Relaxed structures: IrSb3

Biaxial strain was applied to IrSb3 in the (111) plane. Positive strain is tensile. The atoms and the rest of the lattice relaxed, so that the only stress is the imposed one.

IrSb3 (Im-3), relaxed in r2SCAN (our DFT code):
{"group": "Im-3", "cell": {"a": 9.327}, "sites": [["Ir", "8c", 0.25, 0.25, 0.25], ["Sb", "24g", 0, 0.1534, 0.3397]]}

IrSb3 (Im-3), relaxed in PBEsol (our DFT code):
{"group": "Im-3", "cell": {"a": 9.277}, "sites": [["Ir", "8c", 0.25, 0.25, 0.25], ["Sb", "24g", 0, 0.34, 0.154]]}

IrSb3 (Im-3), relaxed in SOGGA (VASP):
{"group": "Im-3", "cell": {"a": 9.24}, "sites": [["Ir", "8c", 0.25, 0.25, 0.25], ["Sb", "24g", 0, 0.34, 0.1543]]}

IrSb3 (Im-3), -0.8% biaxial strain in the (111) plane, relaxed in r2SCAN (our DFT code):
{"group": "R-3", "cell": {"a": 13.085, "c": 8.124}, "sites": [["Ir", "3b", 0, 0, 0.5], ["Ir", "9d", 0, 0.5, 0.5], ["Sb", "18f", 0.0114, 0.8358, 0.3289], ["Sb", "18f", 0.0554, 0.4515, 0.7901]]}

IrSb3 (Im-3), -0.8% biaxial strain in the (111) plane, relaxed in PBEsol (our DFT code):
{"group": "R-3", "cell": {"a": 13.015, "c": 8.085}, "sites": [["Ir", "3b", 0, 0, 0.5], ["Ir", "9d", 0, 0.5, 0.5], ["Sb", "18f", 0.0111, 0.8355, 0.3294], ["Sb", "18f", 0.055, 0.4511, 0.7897]]}

IrSb3 (Im-3), -0.8% biaxial strain in the (111) plane, relaxed in SOGGA (VASP):
{"group": "R-3", "cell": {"a": 12.963, "c": 8.055}, "sites": [["Ir", "3b", 0, 0, 0.5], ["Ir", "9d", 0, 0.5, 0.5], ["Sb", "18f", 0.0109, 0.8354, 0.3296], ["Sb", "18f", 0.0549, 0.4508, 0.7894]]}

IrSb3 (Im-3), -1.6% biaxial strain in the (111) plane, relaxed in r2SCAN (our DFT code):
{"group": "R-3", "cell": {"a": 12.979, "c": 8.172}, "sites": [["Ir", "3b", 0, 0, 0.5], ["Ir", "9d", 0, 0.5, 0.5], ["Sb", "18f", 0.0118, 0.8359, 0.329], ["Sb", "18f", 0.0551, 0.4519, 0.7892]]}

IrSb3 (Im-3), -1.6% biaxial strain in the (111) plane, relaxed in PBEsol (our DFT code):
{"group": "R-3", "cell": {"a": 12.91, "c": 8.137}, "sites": [["Ir", "3b", 0, 0, 0.5], ["Ir", "9d", 0, 0.5, 0.5], ["Sb", "18f", 0.0116, 0.8357, 0.3295], ["Sb", "18f", 0.0547, 0.4514, 0.7887]]}

IrSb3 (Im-3), -1.6% biaxial strain in the (111) plane, relaxed in SOGGA (VASP):
{"group": "R-3", "cell": {"a": 12.859, "c": 8.108}, "sites": [["Ir", "3b", 0, 0, 0.5], ["Ir", "9d", 0, 0.5, 0.5], ["Sb", "18f", 0.0114, 0.8357, 0.3297], ["Sb", "18f", 0.0545, 0.4512, 0.7883]]}

IrSb3 (Im-3), -2.4% biaxial strain in the (111) plane, relaxed in r2SCAN (our DFT code):
{"group": "R-3", "cell": {"a": 12.874, "c": 8.221}, "sites": [["Ir", "3b", 0, 0, 0.5], ["Ir", "9d", 0, 0.5, 0.5], ["Sb", "18f", 0.0122, 0.8361, 0.3292], ["Sb", "18f", 0.0548, 0.4522, 0.7883]]}

IrSb3 (Im-3), -2.4% biaxial strain in the (111) plane, relaxed in PBEsol (our DFT code):
{"group": "R-3", "cell": {"a": 12.805, "c": 8.19}, "sites": [["Ir", "3b", 0, 0, 0.5], ["Ir", "9d", 0, 0.5, 0.5], ["Sb", "18f", 0.0121, 0.8359, 0.3296], ["Sb", "18f", 0.0543, 0.4518, 0.7877]]}

IrSb3 (Im-3), -2.4% biaxial strain in the (111) plane, relaxed in SOGGA (VASP):
{"group": "R-3", "cell": {"a": 12.754, "c": 8.163}, "sites": [["Ir", "3b", 0, 0, 0.5], ["Ir", "9d", 0, 0.5, 0.5], ["Sb", "18f", 0.0119, 0.8359, 0.3297], ["Sb", "18f", 0.0541, 0.4515, 0.7872]]}

IrSb3 (Im-3), -2.4% biaxial strain in the (111) plane, other dimensions held, relaxed in r2SCAN (our DFT code):
{"group": "R-3", "cell": {"a": 12.874, "c": 8.077}, "sites": [["Ir", "3b", 0, 0, 0.5], ["Ir", "9d", 0, 0.5, 0.5], ["Sb", "18f", 0.012, 0.8359, 0.329], ["Sb", "18f", 0.055, 0.4519, 0.7896]]}

IrSb3 (Im-3), -2.4% biaxial strain in the (111) plane, other dimensions held, relaxed in PBEsol (our DFT code):
{"group": "R-3", "cell": {"a": 12.805, "c": 8.034}, "sites": [["Ir", "3b", 0, 0, 0.5], ["Ir", "9d", 0, 0.5, 0.5], ["Sb", "18f", 0.0118, 0.8357, 0.3294], ["Sb", "18f", 0.0546, 0.4514, 0.7893]]}

IrSb3 (Im-3), -2.4% biaxial strain in the (111) plane, other dimensions held, relaxed in SOGGA (VASP):
{"group": "R-3", "cell": {"a": 12.754, "c": 8.002}, "sites": [["Ir", "3b", 0, 0, 0.5], ["Ir", "9d", 0, 0.5, 0.5], ["Sb", "18f", 0.0116, 0.8356, 0.3296], ["Sb", "18f", 0.0545, 0.4512, 0.7889]]}
